Computed properties of Ba3AlGaGeSi (Cc)

Ba3AlGaGeSi was modelled from Ba3Al2GeSi (Imm2) by rearranging the Si and Ge atoms into a pattern of space group C2/c, then replacing 50% of the Al by Ga in an ordered pattern.

The geometry is from r2SCAN (VASP, 520 eV cutoff) under symmetry constraints. Single-point runs followed with BEEF-vdW (VASP). Values from PBEsol (GPAW) and the machine-learned potential MACE-MPA-0 follow a separate relaxation.

Computing times, on virtual CPUs of a shared Intel Xeon server
Method | k-points | One run
r2SCAN (VASP) | 5×5×5 | not given
r2SCAN (GPAW) | 5×5×5 | 5.1 min on 8 CPUs
PBEsol (GPAW) | 5×5×5 | 4.1 min on 4 CPUs
BEEF-vdW (VASP) | 5×5×5 | not given
MACE-MPA-0 | n/a | under 1 s on 1 CPU
One run is the wall time to compute the 14-atom cell from scratch, at fixed geometry with those k-points, plus any analysis of its bands, orbitals and charges, which differs between methods.

BEEF-vdW is a GGA with nonlocal correlation for dispersion forces, fitted with surface chemistry in mind. The density of states is a broadened average over interpolated bands, and can be 20% or more from the value at the Fermi level itself.

Monoclinic, Cc (No. 9), with a = 6.692 Å, b = 19.865 Å, c = 6.692 Å, β = 99.8°
Al 4a (0.186, 0.1858, 0.751)
Ga 4a (0.181, 0.6874, 0.248)
Si 4a (0.434, 0.1181, 0.000)
Ge 4a (0.434, 0.3842, 0.001)
Ba 4a (0.431, 0.5670, 0.005), 4a (0.437, 0.0663, 0.495), 4a (0.183, 0.2501, 0.250)

Formation energy (eV/atom): r2SCAN gives −0.575, PBEsol gives −0.486, MACE-MPA-0 gives −0.468
Volume per atom (Å³): r2SCAN gives 31.31, PBEsol gives 30.36, MACE-MPA-0 gives 31.26
Density of states within 0.4 eV of E_F (states/eV per atom): r2SCAN gives 0.40, PBEsol gives 0.50, BEEF-vdW gives 0.47

It has no band gap in r2SCAN.